Relaxed structures: RuB2

In RuB2, every Ru atom was replaced by Rh or Ir. Each began in the structure of RuB2, and the atoms and the lattice relaxed within its symmetry.

RuB2 (Pmmn), relaxed in r2SCAN+D3(BJ)+SOC (our DFT code):
{"group": "Pmmn", "origin": 2, "cell": {"a": 2.855, "b": 4.628, "c": 4.028}, "sites": [["B", "4e", 0.25, 0.0541, 0.6373], ["Ru", "2a", 0.25, 0.25, 0.1525]]}

RuB2 (Pmmn), relaxed in rMS-RPBEl (VASP):
{"group": "Pmmn", "origin": 2, "cell": {"a": 2.863, "b": 4.649, "c": 4.049}, "sites": [["B", "4e", 0.25, 0.0546, 0.637], ["Ru", "2a", 0.25, 0.25, 0.151]]}

RhB2 (Pmmn), relaxed in r2SCAN+D3(BJ)+SOC (our DFT code):
{"group": "Pmmn", "origin": 2, "cell": {"a": 2.961, "b": 4.599, "c": 4.003}, "sites": [["B", "4e", 0.25, 0.0565, 0.6398], ["Rh", "2a", 0.25, 0.25, 0.1548]]}

RhB2 (Pmmn), relaxed in rMS-RPBEl (VASP):
{"group": "Pmmn", "origin": 2, "cell": {"a": 2.96, "b": 4.633, "c": 4.025}, "sites": [["B", "4e", 0.25, 0.057, 0.6394], ["Rh", "2a", 0.25, 0.25, 0.1531]]}

RhB2 (Pmmn), relaxed in HSE06 (our DFT code):
{"group": "Pmmn", "origin": 2, "cell": {"a": 3.003, "b": 4.527, "c": 4.002}, "sites": [["B", "4e", 0.25, 0.0546, 0.6419], ["Rh", "2a", 0.25, 0.25, 0.1583]]}

IrB2 (Pmmn), relaxed in r2SCAN+D3(BJ)+SOC (our DFT code):
{"group": "Pmmn", "origin": 2, "cell": {"a": 3.129, "b": 4.515, "c": 4.0}, "sites": [["B", "4e", 0.25, 0.0504, 0.6501], ["Ir", "2a", 0.25, 0.25, 0.1641]]}

IrB2 (Pmmn), relaxed in rMS-RPBEl (VASP):
{"group": "Pmmn", "origin": 2, "cell": {"a": 3.145, "b": 4.515, "c": 4.025}, "sites": [["B", "4e", 0.25, 0.0497, 0.651], ["Ir", "2a", 0.25, 0.25, 0.1635]]}

IrB2 (Pmmn), relaxed in HSE06 (our DFT code):
{"group": "Pmmn", "origin": 2, "cell": {"a": 3.134, "b": 4.488, "c": 4.006}, "sites": [["B", "4e", 0.25, 0.05, 0.6498], ["Ir", "2a", 0.25, 0.25, 0.1648]]}
